Trigonal BaMgS2O8 from first principles

BaMgS2O8 was modelled from CaMgS2O8 (P-3m1) by replacing Ca by Ba.

HSE06: hybrid DFT (VASP), gave the structure
r2SCAN: meta-GGA DFT (VASP), relaxed for itself
MACE-MPA-0: machine-learned potential, relaxed for itself
r2SCAN+D3(BJ): meta-GGA DFT (VASP), at the HSE06 geometry

Computing times, on virtual CPUs of a shared AMD EPYC server
Method | k-points | One run
HSE06 (VASP) | 4×4×3 | 14 min on 16 CPUs
r2SCAN (VASP) | 6×6×4 | 3.9 min on 1 CPU
r2SCAN+D3(BJ) (VASP) | 6×6×4 | 9.2 min on 1 CPU
MS-B86bl (VASP) | 6×6×4 | 3.6 min on 2 CPUs
DD-r2SCANH (VASP) | 3×3×2 | 4.7 min on 6 CPUs
HSE06+BSE (VASP) | 5×5×3 | 12 min on 16 CPUs
MACE-MPA-0 | n/a | under 1 s on 1 CPU
One run is the wall time to compute the 12-atom cell from scratch, at fixed geometry with those k-points, plus any analysis of its bands, orbitals and charges, which differs between methods. One run of DD-r2SCANH (VASP) leaves out the run for its permittivity. Semilocal runs correct the energies, forces and stresses of HSE06 (VASP) for a coarse k-mesh, and a single run's time leaves them out. The time of a method with +BSE in its name includes its semilocal bands and screening, but not the run whose gap it borrows.

The formation energy's elemental references include the S8 molecule. The HSE06 k-mesh is coarse, which can put its gap about 0.05 eV off.

The crystal is trigonal (P-3m1). Its primitive cell in extended XYZ format, in Å:
12
Lattice="5.1431 0 0 -2.5715 4.454 0 0 0 7.4075" pbc="T T T"
O 0 2.969 0.473
O 2.572 1.485 6.935
O -1.199 3.662 2.402
O 3.771 0.792 5.006
O 0 1.585 2.402
O 2.572 2.869 5.006
O 1.199 3.662 2.402
O 1.373 0.792 5.006
Mg 0 0 3.704
S 0 2.969 1.941
S 2.572 1.485 5.466
Ba 0 0 0

At 0 K, PBEsol in the program VASP finds it unstable, with imaginary vibration at the zone centre (down to 67i cm⁻¹).

Band gap (eV): HSE06 gives 7.66, r2SCAN gives 6.48, r2SCAN+D3(BJ) gives 6.47
Formation energy (eV/atom): HSE06 gives −2.282, r2SCAN gives −2.337, MACE-MPA-0 gives −2.267
Volume per atom (Å³): HSE06 gives 14.14, r2SCAN gives 14.04, MACE-MPA-0 gives 14.90
Bulk modulus (GPa): MACE-MPA-0 gives 56
Harmonic-mean electron mass (m_e): r2SCAN gives 0.539
Shear modulus (GPa): MACE-MPA-0 gives 29

In HSE06 the gap is direct; the valence edge is mainly O p. The hybrid DD-r2SCANH in the program VASP disagrees on the band gap, giving 10.08 eV. Excitons were added by the Bethe-Salpeter equation (HSE06+BSE, in VASP), on PBEsol bands moved rigidly to the gap of HSE06. In tests, such excitons' binding energies lay up to 35% above those of published calculations. The ions are held still. In a polar crystal their screening weakens the real binding, at times severalfold if it is well under 1 eV. The equation's k-mesh and limited bands can put its refractive index 5% off, or 10% near the absorption edge. HSE06's gap is often 1 to 3 eV too narrow in a wide-gap crystal, and about 1 eV in a thin film, which puts the excitons too low by as much, and an index up to 15% too high. In HSE06+BSE, the lowest direct exciton's binding energy is 1.12 eV and the mean refractive index at 589 nm is 1.65. The binding energy counts from the smallest direct gap, and that exciton is dark or weak.